Crystal record: Ca2V2CrO8 (C2/m)

The starting structure is that of Ca2V3O8 (C2/m), with the V on one of its sites replaced by Cr.

Method
VASP relaxed the atoms and the lattice in PBE+U, with PBE PAW potentials (O, Ca_pv, V_pv, Cr_pv), a 520 eV cutoff, Gaussian smearing of 0.05 eV, U = 3.25 eV on V d, U = 3.7 eV on Cr d and 5×5×5 k-points along the computed cell's own vectors. r2SCAN was run once at that geometry, with no U, from the same starting spins. Its potential for Cr has the 3p shell in the core. The spins are collinear and spin–orbit coupling is left out, so no moment has an orbital part. An atom's moment is the part within a sphere round it, so the atoms' moments needn't add up to the cell's. In a test, such moments on V to Ni lay typically 0.2 to 0.4 μB from measured ordered moments. In a test, a search of spin orders like the one below ended with antiparallel spins for three in four known antiferromagnets, and with parallel ones for seven in eight ferromagnets.

Computing times, on virtual CPUs of a shared Intel Xeon server
Method | k-points | Work | Runs | Total CPU time
PBE+U (VASP) | 5×5×5 | 1 cell of 13 atoms, relaxed | 8 | 5.3 h
r2SCAN (VASP) | 5×5×5 | 1 cell of 13 atoms, fixed geometry | 1 | 36 min
A total includes any relaxation, mostly from another method's geometry, and further runs for band edges, spin states, other properties or references, whose cells and meshes can differ.

A machine-learned potential finds that the relaxed structure, once disturbed, distorts and gains about 11 meV per atom or more. The PBE+U formation energy is against the pure elements, each relaxed by the same method but with no U on V or Cr. It includes the fitted corrections of Wang et al. (2021) that the Materials Project uses: −0.687 eV for each O, −1.700 eV for each V and −1.999 eV for each Cr. In a test on known compounds, such values lay typically 0.05 eV per atom from measured enthalpies, and over 0.18 in one case of ten. It doesn't show whether the crystal is stable against other compounds.

Results
Property | Method and value
Net spin moment of the 13-atom cell | PBE+U gives 4.00 μB, r2SCAN gives 3.99 μB
Formation energy | PBE+U gives −2.778 eV/atom
Volume | PBE+U gives 12.33 Å³ per atom

In PBE+U the state given has parallel spins, and a gap at the computed k-points. Its spins started with sizes of 3 μB on V and 4 μB on Cr. The crystal was first relaxed from a start with parallel spins, and two other patterns of signs were then tried at that geometry. The first state is the one given. The nearest other had antiparallel spins that cancel, and lay within 1 meV per atom of Cr or V of it, above or below. So small a difference leaves the true order open. The relaxation kept the symmetry of the atoms and their starting spins. Any distortions of under 0.02 Å were then averaged out.

Structure
The crystal is monoclinic, C2/m (No. 12), with a = 11.300 Å, b = 5.926 Å, c = 5.136 Å, β = 111.2°. These and the sites are of the conventional cell, and the computed one has 13 atoms.

Element | Site | Position | Spin moment in PBE+U (μB) | Spin moment in r2SCAN (μB)
O | 4i | 0.3923, 0, 0.0488 | −0.03 | −0.01
O | 4i | 0.9042, 0, 0.0878 | −0.03 | 0.00
O | 8j | 0.1023, 0.2294, 0.3779 | −0.04 | −0.04
Ca | 4i | 0.2714, 0, 0.3297 | 0.00 | 0.01
V | 4g | 0, 0.2696, 0 | 0.62 | 0.61
Cr | 2c | 0, 0, 1/2 | 2.92 | 2.82